Crystal record: TiWCo9Cu (R3m)

TiWCo9Cu was built from TaWCo9Cu (R3m; itself made from TaCo3 by substitution) by replacing Ta by Ti.

We optimised the atoms and lattice with plane-wave r2SCAN, keeping the symmetry. For comparison we relaxed it with PBEsol and the machine-learned potential SevenNet-0.

Computing times, on virtual CPUs of a shared AMD EPYC server
Method | k-points | One run
r2SCAN | 7×7×7 | 3 min on 2 CPUs
PBEsol | 7×7×7 | 73 s on 4 CPUs
r2SCAN (second run) | 7×7×7 | 2.2 min on 2 CPUs
SevenNet-0 | n/a | under 1 s on 1 CPU
PBEsol+DMFT (w2dynamics) | 8×8×8 | not given
One run is the wall time to compute the 12-atom cell from scratch, at fixed geometry with those k-points, plus any analysis of its bands, orbitals and charges, which differs between methods. DMFT's k-points and times are for primitive cells, which can have fewer atoms, and one run covers its bands and all the iterations of its loop.

r2SCAN tends to overstate a metal's moments. The density of states is a broadened average over interpolated bands, and can be 20% or more from the value at the Fermi level itself. Bulk TiWCo9Cu was computed with parallel spins. At its relaxed geometry under PBEsol, the lower of two antiparallel starts ends about 25 meV per magnetic atom higher, and no other order was tried. That test may not hold for r2SCAN, which finds much larger moments.

Trigonal, R3m (No. 160, hexagonal axes), with a = 5.046 Å, c = 18.522 Å
Co 9b (0.5011, 0.0023, 0.0005), 9b (0.0056, 0.5028, 0.2236), 9b (0.1682, 0.3365, 0.1091)
Cu 3a (0, 0, 0.9986)
Ti 3a (0, 0, 0.2189)
W 3a (0, 0, 0.7829)

Property | r2SCAN | PBEsol | SevenNet-0
Formation energy (eV/atom) | n/a | −0.043 | −0.029
Spin moment per atom (μB) | n/a | 0.75 | n/a
Volume per atom (Å³) | n/a | 11.07 | 11.67
Bulk modulus (GPa) | n/a | 243 | 204
Density of states within 0.4 eV of E_F (states/eV per atom) | n/a | 1.10 | n/a
Shear modulus (GPa) | n/a | 102 | 60
Debye temperature from elasticity (K) | n/a | 471 | 367
Highest phonon at Γ (cm⁻¹) | n/a | 292 | 293

The force field EAM disagrees on the shear modulus, giving 24 GPa. Dynamical mean-field theory (PBEsol+DMFT in w2dynamics; U = 7.3 eV and J = 0.88 eV on Co d; U = 9.4 eV and J = 0.98 eV on Cu d; U = 3.7 eV and J = 0.57 eV on Ti d) describes the paramagnet at 600 K. Such results depend on U and J. The paramagnet is a Fermi liquid. It has a mass enhancement of 2.0 and unscreened d moments of up to 0.7 μB.

At 0 K, PBEsol finds no imaginary vibration at the zone centre. In r2SCAN it is unstable against its elements.